Relaxed structures: Ti3Rh4Pd

In Ti3Rh4Pd, a fraction x of the Pd atoms was replaced by Ni. Every composition used one cell of 16 atoms with 2 of these sites, and the atoms and the lattice relaxed.

Ti3Rh4Pd (P4/mmm), relaxed in r2SCAN (VASP):
{"group": "P4/mmm", "cell": {"a": 4.194, "c": 6.671}, "sites": [["Pd", "1d", 0.5, 0.5, 0.5], ["Rh", "4i", 0, 0.5, 0.2291], ["Ti", "1a", 0, 0, 0], ["Ti", "1b", 0, 0, 0.5], ["Ti", "1c", 0.5, 0.5, 0]]}

Ti3Rh4Pd (P4/mmm), relaxed in PBEsol (Quantum ESPRESSO):
{"group": "P4/mmm", "cell": {"a": 4.136, "c": 6.712}, "sites": [["Pd", "1d", 0.5, 0.5, 0.5], ["Rh", "4i", 0, 0.5, 0.2298], ["Ti", "1a", 0, 0, 0], ["Ti", "1b", 0, 0, 0.5], ["Ti", "1c", 0.5, 0.5, 0]]}

Ti6Rh8NiPd (I4/mmm), relaxed in PBEsol (Quantum ESPRESSO):
{"group": "I4/mmm", "cell": {"a": 5.931, "c": 12.815}, "sites": [["Ni", "2b", 0, 0, 0.5], ["Pd", "2a", 0, 0, 0], ["Rh", "16m", 0.2377, 0.2377, 0.3675], ["Ti", "4c", 0, 0.5, 0], ["Ti", "4d", 0, 0.5, 0.25], ["Ti", "4e", 0, 0, 0.2294]]}

Ti3Rh4Ni (P4/mmm), relaxed in PBEsol (Quantum ESPRESSO):
{"group": "P4/mmm", "cell": {"a": 4.14, "c": 6.448}, "sites": [["Ni", "1d", 0.5, 0.5, 0.5], ["Rh", "4i", 0, 0.5, 0.2423], ["Ti", "1a", 0, 0, 0], ["Ti", "1b", 0, 0, 0.5], ["Ti", "1c", 0.5, 0.5, 0]]}
